Relaxed structures: MgAg2

One point defect at a time was put into MgAg2: Mg vacancy; Ag vacancy (site 2 of 3); Ag vacancy (site 3 of 3). The perfect cell has 36 atoms. Its lattice was held, and the atoms relaxed.

MgAg2 (C2/m), relaxed in PBE (VASP):
{"group": "C2/m", "cell": {"a": 12.443, "b": 3.067, "c": 5.912, "beta": 102.02}, "sites": [["Ag", "2a", 0, 0, 0], ["Ag", "2c", 0, 0, 0.5], ["Ag", "4i", 0.1687, 0.5, 0.3239], ["Mg", "4i", 0.1601, 0.5, 0.8167]]}

A neutral Mg vacancy in MgAg2 (C2/m), 36-atom cell, relaxed in PBE (VASP):
35
Lattice="4.9524 -4.6008 5.8151 -4.9524 -4.6008 -5.8151 7.4908 4.6008 -5.7334" pbc="T T T"
Ag 5.757 -3.067 -7.622
Ag 5.827 0.025 -7.618
Ag 5.827 3.042 -7.618
Mg 3.484 -1.42 -6.832
Ag 1.304 -3.067 -5.78
Ag 7.476 -4.579 -5.731
Ag 7.476 -1.556 -5.731
Ag 7.492 1.534 -5.726
Mg -0.935 -4.605 -4.729
Mg 5.206 -3.067 -4.706
Mg -0.935 -1.529 -4.729
Mg 5.269 0.017 -4.699
Mg 5.269 3.05 -4.699
Ag 2.947 -4.648 -3.915
Ag -3.254 -3.067 -3.877
Ag 2.947 -1.487 -3.915
Ag 2.964 1.534 -3.867
Ag 0.629 -6.161 -2.885
Ag 0.663 -3.067 -2.896
Ag 6.853 -4.544 -2.837
Ag 6.853 -1.591 -2.837
Ag 6.89 1.534 -2.838
Ag 4.508 -3.067 -1.862
Ag 4.561 -6.128 -1.834
Ag 4.561 -0.006 -1.834
Mg 2.242 -7.668 -1.019
Mg 2.219 -4.613 -1.045
Mg 2.219 -1.521 -1.045
Mg 8.436 -0.114 -1.017
Ag 6.225 -4.542 0.035
Ag 6.225 -1.592 0.035
Mg 3.957 -3.067 1.074
Ag 1.678 -4.639 1.89
Ag 1.678 -1.495 1.89
Ag 5.582 -4.574 2.93

A neutral Ag vacancy (site 2 of 3) in MgAg2 (C2/m), 36-atom cell, relaxed in PBE (VASP):
35
Lattice="4.9524 -4.6008 5.8151 -4.9524 -4.6008 -5.8151 7.4908 4.6008 -5.7334" pbc="T T T"
Ag 1.934 0 -8.658
Ag 5.807 -3.046 -7.641
Ag 5.807 3.046 -7.641
Mg 3.533 -1.537 -6.837
Ag 1.261 -3.086 -5.755
Ag 7.431 -1.491 -5.784
Ag 1.294 0 -5.786
Ag 7.431 1.491 -5.784
Mg 5.277 -3.064 -4.698
Mg -0.944 -1.539 -4.729
Mg 5.266 0 -4.656
Mg 5.277 3.064 -4.698
Mg -1.016 -4.601 -4.605
Ag 2.97 -4.601 -3.887
Ag 2.961 -1.531 -3.894
Ag 2.961 1.531 -3.894
Ag 0.629 -6.115 -2.87
Ag 0.629 -3.086 -2.87
Ag 0.643 0 -2.889
Ag 6.861 -1.527 -2.839
Ag 6.861 1.527 -2.839
Ag 4.546 -6.14 -1.846
Ag 4.546 -3.061 -1.846
Ag 4.524 0 -1.813
Mg 2.224 -7.659 -1.033
Mg 2.239 -4.601 -1.04
Mg 8.485 -3.064 -1.022
Mg 2.224 -1.542 -1.033
Mg 8.466 0 -1.004
Ag 6.213 -1.515 0.06
Mg 4.009 -3.062 1.086
Ag 1.66 -7.643 1.863
Ag 1.677 -4.601 1.858
Ag 1.66 -1.558 1.863
Ag 4.951 -4.601 5.797

A neutral Ag vacancy (site 3 of 3) in MgAg2 (C2/m), 36-atom cell, relaxed in PBE (VASP):
{"group": "C2/m", "cell": {"a": 15.276, "b": 9.202, "c": 11.824, "beta": 127.18}, "sites": [["Ag", "2a", 0, 0, 0], ["Ag", "4g", 0, 0.3346, 0], ["Ag", "4h", 0, 0.3378, 0.5], ["Ag", "4i", 0.0012, 0, 0.2491], ["Ag", "4i", 0.17, 0.5, 0.7573], ["Ag", "4i", 0.1731, 0.5, 0.26], ["Ag", "8j", 0.0001, 0.334, 0.2501], ["Ag", "8j", 0.164, 0.1645, 0.753], ["Ag", "8j", 0.1695, 0.1687, 0.2578], ["Mg", "4i", 0.1617, 0.5, 0.0034], ["Mg", "4i", 0.1632, 0.5, 0.5007], ["Mg", "8j", 0.1531, 0.1649, 0.5002], ["Mg", "8j", 0.16, 0.1674, 0.0022]]}
